Relaxed structures: AlGa2As3

Films of AlGa2As3 with (010) faces were cut to different thicknesses. Each has the bulk's composition, and bare surfaces. Indices refer to the conventional cell of the ordered crystal (Cmc21). On the hexagonal axes of the simpler crystal in which Al and Ga aren't told apart, (010) is of the type {10-10}. The in-plane lattice was held at the bulk's, and all atoms relaxed.

AlGa2As3 (Cmc21), relaxed in PBEsol (GPAW):
{"group": "Cmc2_1", "cell": {"a": 12.032, "b": 6.945, "c": 6.605}, "sites": [["Al", "4a", 0, 0.1663, 0.4991], ["As", "4a", 0, 0.1665, 0.1257], ["As", "8b", 0.1664, 0.333, 0.6246], ["Ga", "8b", 0.1667, 0.3334, 0.9989]]}

The (010) surface of AlGa2As3 (Cmc21), 3.5 Å film, relaxed in r2SCAN (VASP):
12
Lattice="11.9936 0 0 0 6.5895 0 0 0 14.1627" pbc="T T F"
As 1.999 5.635 6.222
As 5.999 5.625 6.223
As 9.992 5.625 6.223
Ga 4.001 0.144 6.966
Al 7.996 0.144 6.98
Ga 11.99 0.144 6.966
Al 1.999 3.439 7.183
Ga 5.993 3.438 7.197
Ga 9.998 3.438 7.197
As 0.002 2.33 7.94
As 3.995 2.33 7.94
As 7.996 2.341 7.941

The (010) surface of AlGa2As3 (Cmc21), 3.5 Å film, relaxed in PBEsol (GPAW):
12
Lattice="12.0322 0 0 0 6.6051 0 0 0 14.1627" pbc="T T F"
As 2.005 5.645 6.18
As 6.021 5.639 6.172
As 10.022 5.639 6.172
Ga 4.015 0.145 6.966
Al 8.021 0.144 6.975
Ga 12.028 0.145 6.966
Al 2.005 3.447 7.188
Ga 6.012 3.448 7.197
Ga 10.031 3.448 7.197
As 0.005 2.337 7.99
As 4.006 2.337 7.99
As 8.021 2.342 7.983

The (010) surface of AlGa2As3 (Cmc21), 6.9 Å film, relaxed in r2SCAN (VASP):
24
Lattice="11.9936 0 0 0 6.5895 0 0 0 17.635" pbc="T T F"
As 1.999 5.806 6.241
As 5.997 5.783 6.255
As 9.994 5.783 6.255
Al 1.999 3.576 7.044
Ga 6 3.566 7.056
Ga 9.991 3.566 7.056
Ga 0.002 6.42 7.536
Ga 3.996 6.42 7.536
Al 7.996 6.416 7.539
As 7.996 2.344 7.695
As 0.003 2.36 7.678
As 3.995 2.36 7.678
As 7.996 5.639 9.941
As 0.003 5.655 9.957
As 3.995 5.655 9.957
Ga 0.002 3.126 10.099
Ga 3.996 3.126 10.099
Al 7.996 3.122 10.096
Al 1.999 0.282 10.591
Ga 6 0.272 10.579
Ga 9.991 0.272 10.579
As 1.999 2.511 11.394
As 5.997 2.488 11.38
As 9.994 2.488 11.38

The (010) surface of AlGa2As3 (Cmc21), 6.9 Å film, relaxed in PBEsol (GPAW):
24
Lattice="12.0322 0 0 0 6.6051 0 0 0 17.635" pbc="T T F"
As 2.005 5.834 6.221
As 6.019 5.817 6.23
As 10.024 5.817 6.23
Al 2.005 3.611 7.086
Ga 6.02 3.592 7.071
Ga 10.023 3.592 7.071
Ga 0 6.41 7.551
Ga 4.011 6.41 7.551
Al 8.021 6.408 7.551
As 8.021 2.335 7.689
As 0.004 2.353 7.672
As 4.006 2.353 7.672
As 8.021 5.637 9.946
As 0.004 5.655 9.963
As 4.006 5.655 9.963
Ga 0 3.108 10.084
Ga 4.011 3.108 10.084
Al 8.021 3.105 10.084
Al 2.005 0.309 10.549
Ga 6.02 0.29 10.564
Ga 10.023 0.29 10.564
As 2.005 2.531 11.414
As 6.019 2.515 11.405
As 10.024 2.515 11.405

The (010) surface of AlGa2As3 (Cmc21), 10.4 Å film, relaxed in r2SCAN (VASP):
36
Lattice="11.9936 0 0 0 6.5895 0 0 0 21.1074" pbc="T T F"
As 1.999 5.839 6.264
As 5.998 5.831 6.269
As 9.994 5.831 6.269
Al 1.999 3.607 7.037
Ga 5.996 3.611 7.037
Ga 9.995 3.611 7.037
Ga 0 6.433 7.57
Ga 3.998 6.433 7.57
Al 7.996 6.45 7.569
As 0 2.377 7.661
As 3.998 2.377 7.661
As 7.996 2.376 7.661
As 0.001 5.71 9.946
As 3.997 5.71 9.946
As 7.996 5.701 9.935
Ga 0.002 3.239 10.017
Ga 3.996 3.239 10.017
Al 7.996 3.23 10.01
Al 1.999 6.525 11.097
Ga 5.999 6.533 11.091
Ga 9.992 6.533 11.091
As 1.999 2.407 11.172
As 5.998 2.415 11.161
As 9.994 2.415 11.161
As 1.999 5.671 13.446
As 5.996 5.672 13.446
As 9.995 5.672 13.446
Ga 5.997 3.138 13.538
Ga 9.994 3.138 13.538
Al 1.999 3.155 13.539
Ga -0.001 0.317 14.071
Ga 3.998 0.317 14.071
Al 7.996 0.312 14.07
As 0.001 2.536 14.838
As 3.997 2.536 14.838
As 7.996 2.544 14.844

The (010) surface of AlGa2As3 (Cmc21), 10.4 Å film, relaxed in PBEsol (GPAW):
36
Lattice="12.0322 0 0 0 6.6051 0 0 0 21.1074" pbc="T T F"
As 2.005 5.869 6.228
As 6.02 5.862 6.237
As 10.023 5.862 6.237
Al 2.005 3.646 7.071
Ga 6.016 3.638 7.059
Ga 10.027 3.638 7.059
Ga 0 6.438 7.56
Ga 4.011 6.438 7.56
Al 8.021 6.448 7.565
As 0.003 2.377 7.658
As 4.007 2.377 7.658
As 8.021 2.37 7.66
As 0.004 5.716 9.939
As 4.007 5.716 9.939
As 8.021 5.704 9.93
Ga 0.001 3.234 10.015
Ga 4.009 3.234 10.015
Al 8.021 3.227 10.006
Al 2.005 6.53 11.101
Ga 6.017 6.537 11.093
Ga 10.026 6.537 11.093
As 2.005 2.402 11.178
As 6.02 2.413 11.168
As 10.023 2.413 11.168
As 2.005 5.672 13.448
As 6.019 5.68 13.45
As 10.024 5.68 13.45
Al 2.005 3.146 13.542
Ga 6.016 3.136 13.547
Ga 10.027 3.136 13.547
Ga 0 0.336 14.048
Ga 4.01 0.336 14.048
Al 8.021 0.343 14.036
As 0.004 2.56 14.87
As 4.007 2.56 14.87
As 8.021 2.566 14.88
